LaAg2InO2Se2 (P4mm)

This crystal was derived from LaAg2BiO2Se2 (P4mm) by replacing Bi by In.

The geometry is from r2SCAN (our DFT code, 500 eV cutoff) under symmetry constraints. Single-point runs followed with the hybrid PBE0 (VASP). Values from PBEsol (our DFT code) and the machine-learned potential SevenNet-0 follow a separate relaxation.

Computing times, on virtual CPUs of a shared AMD EPYC server
Method | k-points | One run
r2SCAN (our DFT code) | 7×7×3 | 38 s on 1 CPU
r2SCAN (VASP) | 7×7×3 | not given
PBEsol (our DFT code) | 7×7×3 | 27 s on 1 CPU
LAK (VASP) | 7×7×3 | not given
PBE0 (VASP) | 4×4×2 | not given
SevenNet-0 | n/a | under 1 s on 1 CPU
One run is the wall time to compute the 8-atom cell from scratch, at fixed geometry with those k-points, plus any analysis of its bands, orbitals and charges, which differs between methods.

A machine-learned potential finds that this structure, once disturbed, distorts and gains at least 88 meV per atom. PBE0 is a global hybrid on PBE. PBE0 typically makes a semiconductor's gap 0.5 eV too wide.

data_LaAg2InO2Se2
_symmetry_space_group_name_H-M 'P4mm'
_symmetry_Int_Tables_number 99
_cell_length_a 4.028
_cell_length_b 4.028
_cell_length_c 9.383
_cell_angle_alpha 90
_cell_angle_beta 90
_cell_angle_gamma 90
loop_
_atom_site_label
_atom_site_fract_x
_atom_site_fract_y
_atom_site_fract_z
O1 0 0.5 0.5119
Se1 0 0 0.7996
Se2 0.5 0.5 0.2058
Ag1 0 0.5 0.998
La1 0 0 0.3737
In1 0.5 0.5 0.6082

La has 4 O at 2.40 Å; In has 4 O at 2.21 Å.

At 0 K, PBEsol finds it unstable, with imaginary vibration at the zone centre (down to 49i cm⁻¹).

Method | Band gap (eV) | Formation energy (eV/atom) | Volume per atom (Å³) | Highest TO phonon at Γ (cm⁻¹)
r2SCAN | 0.00 | −1.431 | 19.03 | n/a
PBE0 | 0.68 | n/a | n/a | n/a
PBEsol | 0.00 | −1.272 | 18.37 | 436
SevenNet-0 | n/a | −1.318 | 19.50 | 408

It has no band gap in r2SCAN. Local-orbital vdW-DF2 in the program SIESTA disagrees on the volume per atom, giving 21.94 Å³.